Computed properties of TiSnP2N6 (Imm2)

This crystal was built from TiPN3 (Amm2) by replacing 50% of the Ti by Sn in an ordered pattern.

Method
Structure relaxed by PBE in our DFT code. Also run on that structure: the hybrid HSE06 (VASP). Relaxed separately: the machine-learned potential PET-OMat-S.

Computing times, on virtual CPUs of a shared Intel Xeon (Granite Rapids) server
Method | k-points | One run
PBE (our DFT code) | 6×6×6 | 76 s on 1 CPU
r2SCAN (our DFT code) | 6×6×6 | 65 s on 1 CPU
HSE06 (VASP) | 3×3×3 | not given
PET-OMat-S | n/a | under 1 s on 1 CPU
One run is the wall time to compute the 10-atom cell from scratch, at fixed geometry with those k-points, plus any analysis of its bands, orbitals and charges, which differs between methods.

The HSE06 k-mesh misses a band edge, which was reached by a step of 0.11 eV along the PBE bands. The formation energy's elemental references include orthorhombic P.

Structure
The crystal is orthorhombic (Imm2). Its primitive cell in fractional coordinates:
a, b, c = 5.436, 5.824, 5.868 Å; α, β, γ = 119.75°, 62.41°, 90°
N 0.722 0.7919 0.0511
N 0.722 0.2591 0.0511
N 0.1851 0.8149 0.6297
N 0.1793 0.3207 0.6414
N 0.227 0.7919 0.0511
N 0.227 0.2591 0.0511
P 0.0736 0.1717 0.8527
P 0.0736 0.681 0.8527
Sn 0.4321 0.5679 0.1358
Ti 0.4144 0.0856 0.1713

Properties
Property | Method and value
Band gap (eV) | PBE gives 0.81, HSE06 gives 2.11
Formation energy (eV/atom) | PBE gives −0.336, PET-OMat-S gives −0.445
Volume per atom (Å³) | PBE gives 13.64, PET-OMat-S gives 13.58
Bulk modulus (GPa) | PBE gives 161, PET-OMat-S gives 165

In PBE the gap is nearly direct in this ordered cell; the valence edge is mainly N p; the conduction edge is mainly Ti d. In VASP, PBE gives a formation energy of −0.377 eV/atom.

Stability
At 0 K, PBE finds no imaginary vibration at the zone centre, though local-orbital PBE in the program SIESTA finds a vibration that is very soft or unstable. Its PBE energy of mixing from TiPN3 and SnPN3 in the Amm2 structure is +16 meV/atom.